Trigonal SnSiO4 from first principles

This crystal was modelled from GeSiO4 (P321; itself made from SiO2 by substitution) by replacing Ge by Sn.

The geometry is from PBEsol (GPAW, 800 eV cutoff) under symmetry constraints. Single-point runs followed with the hybrid HSE03 (VASP) and r2SCAN (VASP). Values from the machine-learned potential MACE-MPA-0 follow a separate relaxation.

Computing times, on virtual CPUs of a shared server
Method | k-points | One run
PBEsol (GPAW) | 6×6×3 | 4.8 min on 2 CPUs
r2SCAN (VASP) | 6×6×3 | not given
HSE03 (VASP) | 4×4×2 | not given
MACE-MPA-0 | n/a | under 1 s on 1 CPU
One run is the wall time to compute the 12-atom cell from scratch, at fixed geometry with those k-points, plus any analysis of its bands, orbitals and charges, which differs between methods.

A machine-learned potential finds that this structure, once disturbed, distorts and gains at least 20 meV per atom.

data_SnSiO4
_symmetry_space_group_name_H-M 'P321'
_symmetry_Int_Tables_number 150
_cell_length_a 5.336
_cell_length_b 5.336
_cell_length_c 9.576
_cell_angle_alpha 90
_cell_angle_beta 90
_cell_angle_gamma 120
loop_
_atom_site_label
_atom_site_fract_x
_atom_site_fract_y
_atom_site_fract_z
O1 0 0.4982 0
O2 0 0.6743 0.5
O3 0.3333 0.6667 0.2245
Si1 0.3333 0.6667 0.0553
Sn1 0.3333 0.6667 0.4238

Si has 4 O at 1.62 to 1.63 Å; Sn has 4 O at 1.91 to 1.94 Å.

At 0 K, MACE-MPA-0 finds it unstable, with imaginary vibration at the zone centre (down to 86i cm⁻¹).

Property | Method and value
Band gap (eV) | PBEsol gives 2.26, HSE03 gives 3.83, r2SCAN gives 2.93
Formation energy (eV/atom) | PBEsol gives −2.016, MACE-MPA-0 gives −2.187
Volume per atom (Å³) | PBEsol gives 19.67, MACE-MPA-0 gives 19.88
Harmonic-mean electron mass (m_e) | PBEsol gives 0.499
Harmonic-mean hole mass (m_e) | PBEsol gives 1.53

In PBEsol the gap is direct; the valence edge is mainly O p; the conduction edge is mainly Sn s, O p and O s.